Relaxed structures: PdNiZn2

Shear strain was applied to PdNiZn2 between [100] and [001]. The strain is the decrease of the right angle between them, in hundredths of a radian. Indices refer to the conventional cell of the ordered crystal (Pmmm). On the tetragonal axes of the simpler crystal in which Ni and Pd aren't told apart, [001] is of the type <100> and [100] is of the type <100>. Only the atoms relaxed in the strained cells.

PdNiZn2 (Pmmm), +1.2% shear strain between [100] and [001], relaxed in PBE:
{"group": "P2/m", "cell": {"a": 2.829, "b": 3.324, "c": 5.65, "beta": 90.69}, "sites": [["Ni", "1c", 0, 0, 0.5], ["Pd", "1a", 0, 0, 0], ["Zn", "2n", 0.4995, 0.5, 0.734]]}

PdNiZn2 (Pmmm), +2.4% shear strain between [100] and [001], relaxed in PBE:
{"group": "P2/m", "cell": {"a": 2.829, "b": 3.324, "c": 5.65, "beta": 91.38}, "sites": [["Ni", "1c", 0, 0, 0.5], ["Pd", "1a", 0, 0, 0], ["Zn", "2n", 0.499, 0.5, 0.734]]}

PdNiZn2 (Pmmm), +3.6% shear strain between [100] and [001], relaxed in PBE:
{"group": "P2/m", "cell": {"a": 2.83, "b": 3.324, "c": 5.651, "beta": 92.06}, "sites": [["Ni", "1c", 0, 0, 0.5], ["Pd", "1a", 0, 0, 0], ["Zn", "2n", 0.4984, 0.5, 0.734]]}
